Y3Pd3ZnCd2 (Amm2)

This crystal was built from YPdZn (P-62m) by replacing 66.7% of the Zn by Cd in an ordered pattern.

r2SCAN: meta-GGA DFT (VASP), gave the structure
PBEsol: plane-wave DFT (GPAW), relaxed for itself
PET-MAD-S 1.6: machine-learned potential, relaxed for itself

Computing times, on virtual CPUs of a shared AMD EPYC server
Method | k-points | One run
r2SCAN (VASP) | 5×5×8 | not given
r2SCAN (GPAW) | 5×5×8 | 5.8 min on 8 CPUs
PBEsol (GPAW) | 5×5×8 | 3.2 min on 6 CPUs
PET-MAD-S 1.6 | n/a | under 1 s on 1 CPU
One run is the wall time to compute the 9-atom cell from scratch, at fixed geometry with those k-points, plus any analysis of its bands, orbitals and charges, which differs between methods.

The density of states is a broadened average over interpolated bands, and can be 20% or more from the value at the Fermi level itself. The k-mesh alone can make changes of about 3% in the density of states, so its trend here is hardly resolved.

The crystal is orthorhombic (Amm2). Its primitive cell in JSON:
{"lattice_angstrom": [[7.4899, -0.0224, 0.0], [-3.7643, 6.52, 0.0], [0.0, 0.0, 3.867]], "species": ["Cd", "Cd", "Zn", "Y", "Y", "Y", "Pd", "Pd", "Pd"], "fractional": [[0.7546, 0.0102, 0.5], [0.2454, 0.2556, 0.5], [0.0, 0.7382, 0.5], [0.398, 0.9954, 0.0], [0.602, 0.5974, 0.0], [0.0, 0.4236, 0.0], [0.0, 0.9683, 0.0], [0.3342, 0.6728, 0.5], [0.6658, 0.3386, 0.5]]}

Property | r2SCAN | PBEsol | PET-MAD-S 1.6
Formation energy (eV/atom) | −0.754 | −0.722 | −0.762
Volume per atom (Å³) | 20.95 | 20.22 | 20.94
Bulk modulus (GPa) | n/a | n/a | 79
Density of states within 0.4 eV of E_F (states/eV per atom) | 0.64 | 0.66 | n/a

It has no band gap in r2SCAN.

At 0 K, PET-MAD-S 1.6 finds no imaginary vibration in a supercell of 18 atoms. Its r2SCAN energy of mixing from YPdZn and YPdCd in the P-62m structure is −3 meV/atom.